Crystal record: EuLa2Ni3Zn (Cmcm)

The starting structure is that of La3Ni3Zn (Cmcm), with the La on one of its sites replaced by Eu.

Method
VASP relaxed the atoms and the lattice in PBE+U, with PBE PAW potentials (Ni_pv, Zn, La, Eu), a 520 eV cutoff, Gaussian smearing of 0.1 eV, U = 6 eV on Eu f and 7×7×2 k-points along the computed cell's own vectors. The spins are collinear and spin–orbit coupling is left out, so no moment has an orbital part. An atom's moment is the part within a sphere round it, so the atoms' moments needn't add up to the cell's. In a test, a search of spin orders like the one below ended with antiparallel spins for three in four known antiferromagnets, and with parallel ones for seven in eight ferromagnets.

Computing times, on virtual CPUs of a shared Intel Xeon server
Method | k-points | Work | Runs | Total CPU time
PBE+U (VASP) | 7×7×2 | 1 cell of 14 atoms, relaxed | 6 | 78 h
A total includes any relaxation, mostly from another method's geometry, and further runs for band edges, spin states, other properties or references, whose cells and meshes can differ.

The PBE+U formation energy is against the pure elements, each relaxed by the same method, and has no fitted corrections. In a test on known compounds, such values lay typically 0.05 eV per atom from measured enthalpies, and over 0.18 in one case of ten. It doesn't show whether the crystal is stable against other compounds.

Structure
The crystal is orthorhombic (Cmcm). Its 14-atom cell in extended XYZ format, in Å:
14
Lattice="2.1558 -5.1972 0 2.1558 5.1972 0 0 0 13.3483" pbc="T T T"
Ni 2.156 -2.123 10.011
Ni 2.156 2.123 3.337
Ni 2.156 0.845 5.591
Ni 2.156 -0.845 7.757
Ni 2.156 -0.845 12.265
Ni 2.156 0.845 1.083
Zn 0 0 0
Zn 0 0 6.674
La 2.156 2.182 11.939
La 2.156 -2.182 1.41
La 2.156 -2.182 5.264
La 2.156 2.182 8.084
Eu 2.156 -5.133 3.337
Eu 2.156 5.133 10.011

Spin moments in μB, in the same order of atoms:
PBE+U: −0.05 −0.05 −0.01 −0.01 −0.01 −0.01 0.01 0.01 0.03 0.03 0.03 0.03 6.74 6.74

Results
Property | Method and value
Net spin moment of the 14-atom cell | PBE+U gives 14.60 μB
Formation energy | PBE+U gives −0.285 eV/atom
Volume | PBE+U gives 21.37 Å³ per atom

In PBE+U the state given has parallel spins, and no gap or one of under 0.1 eV. Its spins started with sizes of 1.5 μB on Ni and 7 μB on Eu. The crystal was first relaxed from a start with the spin of Eu opposed to those of the 3d metals, and two other patterns of signs were then tried at that geometry. The first state is the one given. The nearest other had antiparallel spins that cancel, and lay 3 meV per atom of Eu above it. So small a difference leaves the true order open. The relaxation kept the symmetry of the atoms and their starting spins. Any distortions of under 0.02 Å were then averaged out.